Computed properties of Ba2SrCdTe4 (Imma)

This crystal was derived from BaSrTe2 (R-3m) by replacing 50% of the Sr by Ca in an ordered pattern, then replacing Ca by Cd, then rearranging the Sr and Ba atoms into a pattern of space group Imma.

How was it computed?
HSE06: hybrid DFT (VASP), gave the structure
r2SCAN: meta-GGA DFT (VASP), relaxed for itself

Computing times, on virtual CPUs of a shared Intel Xeon server
Method | k-points | One run
HSE06 (VASP) | 2×2×2 | 8.5 min on 16 CPUs
r2SCAN (VASP) | 4×4×4 | 3.8 min on 16 CPUs
TASK (VASP) | 4×4×4 | 9 min on 4 CPUs
M06-2X (VASP) | 2×2×2 | 8.2 min on 16 CPUs
One run is the wall time to compute the 16-atom cell from scratch, at fixed geometry with those k-points, plus any analysis of its bands, orbitals and charges, which differs between methods. Semilocal runs correct the energies, forces and stresses of HSE06 (VASP) for a coarse k-mesh, and a single run's time leaves them out.

Spin-orbit coupling is left out of the properties listed below, though the crystal holds Te. The HSE06 k-mesh is coarse, which can put its gap about 0.05 eV off.

Where are the atoms?
The crystal is orthorhombic (Imma). Its primitive cell in POSCAR format:
Ba2SrCdTe4
1.0
-4.7709 2.7545 -7.7224
4.7357 8.2025 0
4.7773 2.7101 -7.8109
Cd Sr Ba Te
2 2 4 8
Direct
0 0.5 0.5
0 0 0.5
0.5 0 0
0 0.5 0
0.5 0.5 0
0 0 0
0.5 0 0.5
0.5 0.5 0.5
0.78 0.25 0.5
0.7808 0.75 0.5
0.2431 0.2431 0.0138
0.2431 0.7431 0.0138
0.22 0.75 0.5
0.2192 0.25 0.5
0.7569 0.2569 0.9862
0.7569 0.7569 0.9862

What does the calculation predict?
Band gap (eV): HSE06 gives 1.58, r2SCAN gives 1.26
Formation energy (eV/atom): HSE06 gives −1.528, r2SCAN gives −1.586
Volume per atom (Å³): HSE06 gives 38.19, r2SCAN gives 38.50

In HSE06 the gap is direct in this ordered cell; the valence edge is mainly Te p; the conduction edge is mainly Cd s and Te s. M06-2X typically makes a semiconductor's gap 2.3 eV too wide. The hybrid M06-2X in the program VASP disagrees on the band gap, giving 3.90 eV. Local-orbital LDA in the program SIESTA disagrees on the band gap, giving 0.65 eV.

What is known of its stability?
At 0 K, the machine-learned potential PET-OMat-S finds it unstable, with imaginary vibration at the zone centre (down to 32i cm⁻¹). In HSE06 another ordering, of space group P2/m, lies 10 meV/atom lower.